Computed properties of Pt5Ti2Al7 (Cmmm)

Pt5Ti2Al7 was modelled from Ni5Cu2Al7 (Cmmm; itself made from NiAl by substitution) by replacing Ni by Pt, then replacing Cu by Ti.

We optimised the atoms and lattice with plane-wave r2SCAN in VASP, keeping the symmetry. For comparison we relaxed it with PBEsol (GPAW), the machine-learned potential PET-OMat-S and BEEF-vdW (VASP).

Computing times, on virtual CPUs of a shared Intel Xeon server
Method | k-points | One run
r2SCAN (VASP) | 9×7×7 | not given
PBEsol (GPAW) | 9×7×7 | 5.1 min on 8 CPUs
BEEF-vdW (VASP) | 9×7×7 | not given
PET-OMat-S | n/a | under 1 s on 1 CPU
One run is the wall time to compute the 14-atom cell from scratch, at fixed geometry with those k-points, plus any analysis of its bands, orbitals and charges, which differs between methods.

BEEF-vdW is a GGA with nonlocal correlation for dispersion forces, fitted with surface chemistry in mind. The density of states is a broadened average over interpolated bands, and can be 20% or more from the value at the Fermi level itself.

Property | r2SCAN | PBEsol | PET-OMat-S | BEEF-vdW
Formation energy (eV/atom) | −0.903 | −0.830 | −0.843 | −0.808
Volume per atom (Å³) | 14.72 | 14.65 | 15.00 | 15.11
Bulk modulus (GPa) | n/a | n/a | 160 | n/a
Density of states within 0.4 eV of E_F (states/eV per atom) | 0.40 | 0.45 | n/a | 0.47

It has no band gap in r2SCAN, and the states at the Fermi level are mainly Ti d and Pt d.

At 0 K, PET-OMat-S finds a vibration that is very soft or unstable.

The crystal is orthorhombic (Cmmm). Its primitive cell in POSCAR format:
Pt5Ti2Al7
1.0
0 0 -3.6857
0.562 -3.9411 0
-13.6229 -3.9533 0
Al Pt Ti
7 5 2
Direct
0.5 0.7846 0.4308
0.5 0.2154 0.5692
0.5 0.6434 0.7133
0.5 0.0696 0.8609
0.5 0.5 0
0.5 0.9304 0.1391
0.5 0.3566 0.2867
0 0.2869 0.4262
0 0.7131 0.5738
0 0.5721 0.8558
0 0 0
0 0.4279 0.1442
0 0.1421 0.7158
0 0.8579 0.2842